Relaxed structures: TaNb2N3

Films of TaNb2N3 with (10-10) faces were cut to different thicknesses. Each has the bulk's composition, and bare surfaces. Indices refer to the conventional cell of the ordered crystal (R32). On the hexagonal axes of the simpler crystal in which Nb and Ta aren't told apart, (10-10) is of the type {11-20}. The in-plane lattice was held at the bulk's, and all atoms relaxed.

The (10-10) surface of TaNb2N3 (R32), 4.4 Å film, relaxed in PBE:
18
Lattice="5.1229 0 0 0 8.6643 0 0 0 15.9857" pbc="T T F"
N 0.935 2.877 6.632
Nb 2.443 4.343 6.596
Nb 2.487 7.228 6.603
Ta 2.399 1.434 6.656
N 0.97 5.803 6.651
N 0.954 8.652 6.667
Nb 0.004 1.449 8.022
N 3.419 2.888 7.993
Nb 0.004 4.328 7.964
N 3.455 5.778 7.999
Ta 0.026 7.22 7.993
N 3.455 8.662 7.986
Ta 2.399 4.342 9.33
N 0.954 5.789 9.318
N 0.97 8.637 9.334
Nb 2.443 1.433 9.389
N 0.935 2.899 9.354
Nb 2.487 7.213 9.382

The (10-10) surface of TaNb2N3 (R32), 5.9 Å film, relaxed in PBE:
24
Lattice="5.1229 0 0 0 8.6643 0 0 0 17.4645" pbc="T T F"
Ta 2.417 1.443 6.647
Nb 2.448 4.329 6.606
Nb 2.451 7.221 6.611
N 0.963 2.883 6.665
N 0.974 5.786 6.672
N 0.962 8.659 6.681
N 3.432 8.652 7.935
Nb 5.105 1.448 7.955
N 3.406 2.896 7.96
Nb 0.008 4.331 7.958
N 3.438 5.78 7.967
Ta 0.01 7.216 7.968
Nb 2.544 1.44 9.509
N 0.871 2.9 9.529
Ta 2.571 4.336 9.497
N 0.876 5.773 9.498
Nb 2.57 7.221 9.506
N 0.845 8.657 9.505
N 3.524 0.005 10.799
Ta 4.979 1.445 10.818
N 3.524 2.894 10.784
N 3.535 5.766 10.792
Nb 5.013 4.331 10.854
Nb 5.01 7.223 10.859

The (10-10) surface of TaNb2N3 (R32), 7.4 Å film, relaxed in PBE:
30
Lattice="5.1229 0 0 0 8.6643 0 0 0 18.9433" pbc="T T F"
Ta 2.431 1.445 6.636
Nb 2.45 4.325 6.608
Nb 2.464 7.225 6.603
N 0.971 2.88 6.672
N 0.976 5.787 6.677
N 0.973 8.661 6.687
N 3.439 0 7.957
Nb 5.112 1.449 7.976
N 3.411 2.889 7.98
Nb 0 4.325 7.968
N 3.441 5.774 7.98
Ta 0.003 7.22 7.971
N 0.812 0 9.472
Nb 2.554 1.44 9.479
N 0.831 2.891 9.484
Ta 2.554 4.332 9.472
N 0.831 5.774 9.459
Nb 2.554 7.224 9.464
N 3.439 0 10.986
Ta 0.003 1.445 10.972
N 3.441 2.891 10.963
Nb 0 4.339 10.975
N 3.411 5.775 10.963
Nb 5.112 7.215 10.967
N 0.973 0.003 12.256
Nb 2.464 1.439 12.34
N 0.976 2.878 12.267
Nb 2.45 4.339 12.335
N 0.971 5.784 12.271
Ta 2.431 7.22 12.307

The (10-10) surface of TaNb2N3 (R32), 8.9 Å film, relaxed in PBE:
36
Lattice="5.1229 0 0 0 8.6643 0 0 0 20.4221" pbc="T T F"
Ta 2.434 1.443 6.629
Nb 2.454 4.327 6.597
Nb 2.467 7.226 6.595
N 0.975 2.878 6.66
N 0.979 5.788 6.667
N 0.978 8.661 6.678
Nb 5.116 1.448 7.96
N 3.413 2.891 7.984
Nb 0.008 4.326 7.957
N 3.444 5.777 7.987
Ta 0.013 7.22 7.962
N 3.44 8.66 7.967
N 0.819 0 9.482
Nb 2.542 1.438 9.481
N 0.838 2.889 9.493
Ta 2.546 4.332 9.472
N 0.844 5.776 9.468
Nb 2.551 7.224 9.473
Ta 5.107 1.444 10.95
N 3.399 2.888 10.929
Nb 5.103 4.338 10.941
N 3.38 5.776 10.94
Nb 5.113 7.216 10.949
N 3.405 0.001 10.954
N 0.852 2.885 12.438
N 0.883 8.663 12.435
Nb 2.569 1.45 12.466
Nb 2.554 4.328 12.462
N 0.878 5.781 12.455
Ta 2.574 7.22 12.46
N 3.54 5.78 13.744
Nb 5.015 1.45 13.825
N 3.537 2.899 13.762
Ta 4.996 4.333 13.793
Nb 5.028 7.214 13.827
N 3.541 8.653 13.755
